Relaxed structures: Sn3S

Biaxial strain was applied to Sn3S in the (001) plane. Positive strain is tensile. The atoms and the rest of the lattice relaxed, so that the only stress is the imposed one.

Sn3S (Pmm2), unstable to distortion according to a learned potential, relaxed in r2SCAN (VASP):
{"group": "Pmm2", "cell": {"a": 4.24, "b": 5.865, "c": 4.359}, "sites": [["S", "1d", 0.5, 0.5, 0.5021], ["Sn", "1a", 0, 0, 0.9992], ["Sn", "1b", 0, 0.5, 0.1346], ["Sn", "1c", 0.5, 0, 0.5206]]}

Sn3S (Pmm2), unstable to distortion according to a learned potential, relaxed in PBEsol (VASP):
{"group": "Pmm2", "cell": {"a": 4.237, "b": 5.804, "c": 4.247}, "sites": [["S", "1d", 0.5, 0.5, 0.5211], ["Sn", "1a", 0, 0, 0.988], ["Sn", "1b", 0, 0.5, 0.1408], ["Sn", "1c", 0.5, 0, 0.5067]]}

Sn3S (Pmm2), unstable to distortion according to a learned potential, relaxed in vdW-DF-cx (SIESTA):
{"group": "Pmm2", "cell": {"a": 4.237, "b": 5.928, "c": 4.291}, "sites": [["S", "1d", 0.5, 0.5, 0.5222], ["Sn", "1a", 0, 0, 0.0001], ["Sn", "1b", 0, 0.5, 0.1189], ["Sn", "1c", 0.5, 0, 0.5155]]}

Sn3S (Pmm2), +1% biaxial strain in the (001) plane, relaxed in r2SCAN (VASP):
{"group": "Pmm2", "cell": {"a": 4.282, "b": 5.923, "c": 4.325}, "sites": [["S", "1d", 0.5, 0.5, 0.501], ["Sn", "1a", 0, 0, 0.0012], ["Sn", "1b", 0, 0.5, 0.1334], ["Sn", "1c", 0.5, 0, 0.5211]]}

Sn3S (Pmm2), +1% biaxial strain in the (001) plane, relaxed in PBEsol (VASP):
{"group": "Pmm2", "cell": {"a": 4.279, "b": 5.862, "c": 4.198}, "sites": [["S", "1d", 0.5, 0.5, 0.5217], ["Sn", "1a", 0, 0, 0.9892], ["Sn", "1b", 0, 0.5, 0.1389], ["Sn", "1c", 0.5, 0, 0.5069]]}

Sn3S (Pmm2), +1% biaxial strain in the (001) plane, relaxed in vdW-DF-cx (SIESTA):
{"group": "Pmm2", "cell": {"a": 4.279, "b": 5.988, "c": 4.245}, "sites": [["S", "1d", 0.5, 0.5, 0.5217], ["Sn", "1a", 0, 0, 0.003], ["Sn", "1b", 0, 0.5, 0.1154], ["Sn", "1c", 0.5, 0, 0.5165]]}

Sn3S (Pmm2), +2% biaxial strain in the (001) plane, relaxed in r2SCAN (VASP):
{"group": "Pmm2", "cell": {"a": 4.325, "b": 5.982, "c": 4.293}, "sites": [["S", "1d", 0.5, 0.5, 0.5], ["Sn", "1a", 0, 0, 0.0027], ["Sn", "1b", 0, 0.5, 0.1325], ["Sn", "1c", 0.5, 0, 0.5214]]}

Sn3S (Pmm2), +2% biaxial strain in the (001) plane, relaxed in PBEsol (VASP):
{"group": "Pmm2", "cell": {"a": 4.321, "b": 5.92, "c": 4.155}, "sites": [["S", "1d", 0.5, 0.5, 0.5209], ["Sn", "1a", 0, 0, 0.9915], ["Sn", "1b", 0, 0.5, 0.1361], ["Sn", "1c", 0.5, 0, 0.5081]]}

Sn3S (Pmm2), +2% biaxial strain in the (001) plane, relaxed in vdW-DF-cx (SIESTA):
{"group": "Pmm2", "cell": {"a": 4.322, "b": 6.047, "c": 4.203}, "sites": [["S", "1d", 0.5, 0.5, 0.5207], ["Sn", "1a", 0, 0, 0.0063], ["Sn", "1b", 0, 0.5, 0.1109], ["Sn", "1c", 0.5, 0, 0.5187]]}

Sn3S (Pmm2), +3% biaxial strain in the (001) plane, relaxed in r2SCAN (VASP):
{"group": "Pmm2", "cell": {"a": 4.367, "b": 6.04, "c": 4.257}, "sites": [["S", "1d", 0.5, 0.5, 0.4999], ["Sn", "1a", 0, 0, 0.0035], ["Sn", "1b", 0, 0.5, 0.1322], ["Sn", "1c", 0.5, 0, 0.5211]]}

Sn3S (Pmm2), +3% biaxial strain in the (001) plane, relaxed in PBEsol (VASP):
{"group": "Pmm2", "cell": {"a": 4.364, "b": 5.978, "c": 4.116}, "sites": [["S", "1d", 0.5, 0.5, 0.5192], ["Sn", "1a", 0, 0, 0.9947], ["Sn", "1b", 0, 0.5, 0.1329], ["Sn", "1c", 0.5, 0, 0.5099]]}

Sn3S (Pmm2), +3% biaxial strain in the (001) plane, relaxed in vdW-DF-cx (SIESTA):
{"group": "Pmm2", "cell": {"a": 4.364, "b": 6.107, "c": 4.166}, "sites": [["S", "1d", 0.5, 0.5, 0.5209], ["Sn", "1a", 0, 0, 0.0076], ["Sn", "1b", 0, 0.5, 0.1093], ["Sn", "1c", 0.5, 0, 0.5189]]}

Sn3S (Pmm2), +3% biaxial strain in the (001) plane, other dimensions held, relaxed in r2SCAN (VASP):
{"group": "Pmm2", "cell": {"a": 4.367, "b": 6.04, "c": 4.359}, "sites": [["S", "1d", 0.5, 0.5, 0.4937], ["Sn", "1a", 0, 0, 0.0033], ["Sn", "1b", 0, 0.5, 0.1364], ["Sn", "1c", 0.5, 0, 0.5233]]}

Sn3S (Pmm2), +3% biaxial strain in the (001) plane, other dimensions held, relaxed in PBEsol (VASP):
{"group": "Pmm2", "cell": {"a": 4.364, "b": 5.978, "c": 4.247}, "sites": [["S", "1d", 0.5, 0.5, 0.5113], ["Sn", "1a", 0, 0, 0.993], ["Sn", "1b", 0, 0.5, 0.1414], ["Sn", "1c", 0.5, 0, 0.511]]}

Sn3S (Pmm2), +3% biaxial strain in the (001) plane, other dimensions held, relaxed in vdW-DF-cx (SIESTA):
{"group": "Pmm2", "cell": {"a": 4.364, "b": 6.107, "c": 4.291}, "sites": [["S", "1d", 0.5, 0.5, 0.5151], ["Sn", "1a", 0, 0, 0.0023], ["Sn", "1b", 0, 0.5, 0.1223], ["Sn", "1c", 0.5, 0, 0.5169]]}
